Crystal record: YNiMn (Pmma)

YNiMn was derived from YNiCu (P2/m) by replacing Cu by Mn.

r2SCAN: meta-GGA DFT (our DFT code), gave the structure
HSE06: hybrid DFT (our DFT code), at the r2SCAN geometry
PBEsol: plane-wave DFT (our DFT code), relaxed for itself
MACE-MPA-0: machine-learned potential, relaxed for itself

Computing times, on virtual CPUs of a shared AMD EPYC server
Method | k-points | One run
r2SCAN (our DFT code) | 9×10×5 | 48 s on 1 CPU
r2SCAN (VASP) | 9×10×5 | not given
PBEsol (our DFT code) | 9×10×5 | 33 s on 1 CPU
TM (VASP) | 9×10×5 | not given
HISS (our DFT code) | 7×8×4 | 53 s on 4 CPUs
HSE06 (our DFT code) | 7×8×4 | 1.7 min on 4 CPUs
MACE-MPA-0 | n/a | under 1 s on 1 CPU
One run is the wall time to compute the 6-atom cell from scratch, at fixed geometry with those k-points, plus any analysis of its bands, orbitals and charges, which differs between methods.

A machine-learned potential finds that this structure, once disturbed, distorts and gains at least 48 meV per atom. The properties listed below are for a state with no moment on Mn or Ni. Bulk YNiMn was computed without spin, since parallel spins gain little or nothing in it. At its relaxed geometry under PBEsol, an antiparallel start keeps its moments and ends about 15 meV per magnetic atom lower, which may be the k-mesh's error, so whether it is magnetic is left open. The formation energy's elemental references include antiferromagnetic fcc Mn. HSE06 tends to make a metal's bands too wide and its moments too large, so a GGA is often nearer to measurement. The density of states is a broadened average over interpolated bands, and can be 20% or more from the value at the Fermi level itself.

Formation energy (eV/atom): r2SCAN gives 0.113, PBEsol gives −0.059, MACE-MPA-0 gives −0.101
Volume per atom (Å³): r2SCAN gives 17.39, PBEsol gives 16.86, MACE-MPA-0 gives 17.83
Bulk modulus (GPa): PBEsol gives 117, MACE-MPA-0 gives 84
Density of states at E_F (states/eV per atom): r2SCAN gives 1.15, HSE06 gives 0.57, PBEsol gives 1.23
Shear modulus (GPa): PBEsol gives 40, MACE-MPA-0 gives 35
Debye temperature from elasticity (K): PBEsol gives 319, MACE-MPA-0 gives 302

It has no band gap in r2SCAN, and the states at the Fermi level are mainly Mn d and Ni d. It has none in HISS or HSE06 either.

At 0 K, PBEsol finds no imaginary vibration at the zone centre, though MACE-MPA-0 finds it unstable, with imaginary vibration in a supercell of 48 atoms (down to 45i cm⁻¹). In r2SCAN it is unstable against its elements.

{"space_group": "Pmma (No. 51)", "abc_angstrom": [3.658, 4.16, 6.858], "angles": [90, 90, 90], "sites": [["Ni", "2f", 0.75, 0.5, 0.0971], ["Mn", "2f", 0.25, 0.5, 0.5805], ["Y", "2e", 0.25, 0, 0.2502]]}